Relaxed structures: TaWTe4

One point defect at a time was put into TaWTe4: Te vacancy (next to 3 Ta); Te vacancy (next to 3 W). The perfect cell has 24 atoms. Its lattice was held, and the atoms relaxed.

A neutral Te vacancy (next to 3 Ta) in TaWTe4 (P-6m2), 24-atom cell, relaxed in rev-vdW-DF2 (VASP):
{"group": "P3m1", "cell": {"a": 7.209, "c": 13.962}, "sites": [["Ta", "1c", "2/3", "1/3", 0.499], ["Ta", "3d", 0.1447, 0.2894, 0.5017], ["Te", "1a", 0, 0, 0.3491], ["Te", "1c", "2/3", "1/3", 0.1292], ["Te", "1c", "2/3", "1/3", 0.8711], ["Te", "3d", 0.0035, 0.5017, 0.6299], ["Te", "3d", 0.0067, 0.5033, 0.3739], ["Te", "3d", 0.1662, 0.3324, 0.8717], ["Te", "3d", 0.1676, 0.3352, 0.1284], ["W", "1a", 0, 0, 0.0012], ["W", "3d", 0.5004, 0.0008, 0]]}
